Relaxed structures: NbW2MoS8

In NbW2MoS8, every Nb atom was replaced by Ti or Ta. Each began in the structure of NbW2MoS8, and the atoms and the lattice relaxed within its symmetry.

NbW2MoS8 (P3m1), relaxed in optB88-vdW (CP2K):
{"group": "P3m1", "cell": {"a": 3.238, "c": 24.851}, "sites": [["Mo", "1b", "1/3", "2/3", 0.1251], ["Nb", "1a", 0, 0, 0.8753], ["S", "1a", 0, 0, 0.062], ["S", "1a", 0, 0, 0.1881], ["S", "1a", 0, 0, 0.5621], ["S", "1a", 0, 0, 0.6878], ["S", "1b", "1/3", "2/3", 0.3118], ["S", "1b", "1/3", "2/3", 0.4376], ["S", "1b", "1/3", "2/3", 0.8102], ["S", "1b", "1/3", "2/3", 0.9404], ["W", "1a", 0, 0, 0.3747], ["W", "1b", "1/3", "2/3", 0.625]]}

TiW2MoS8 (P3m1), relaxed in optB88-vdW (CP2K):
{"group": "P3m1", "cell": {"a": 3.231, "c": 24.778}, "sites": [["Mo", "1b", "1/3", "2/3", 0.1241], ["S", "1a", 0, 0, 0.0607], ["S", "1a", 0, 0, 0.1874], ["S", "1a", 0, 0, 0.5627], ["S", "1a", 0, 0, 0.6889], ["S", "1b", "1/3", "2/3", 0.3114], ["S", "1b", "1/3", "2/3", 0.4377], ["S", "1b", "1/3", "2/3", 0.8134], ["S", "1b", "1/3", "2/3", 0.9377], ["Ti", "1a", 0, 0, 0.8756], ["W", "1a", 0, 0, 0.3746], ["W", "1b", "1/3", "2/3", 0.6258]]}

TaW2MoS8 (P3m1), relaxed in optB88-vdW (CP2K):
{"group": "P3m1", "cell": {"a": 3.235, "c": 24.879}, "sites": [["Mo", "1b", "1/3", "2/3", 0.1252], ["S", "1a", 0, 0, 0.0622], ["S", "1a", 0, 0, 0.1883], ["S", "1a", 0, 0, 0.562], ["S", "1a", 0, 0, 0.6877], ["S", "1b", "1/3", "2/3", 0.312], ["S", "1b", "1/3", "2/3", 0.4377], ["S", "1b", "1/3", "2/3", 0.8108], ["S", "1b", "1/3", "2/3", 0.9394], ["Ta", "1a", 0, 0, 0.8751], ["W", "1a", 0, 0, 0.3748], ["W", "1b", "1/3", "2/3", 0.6248]]}
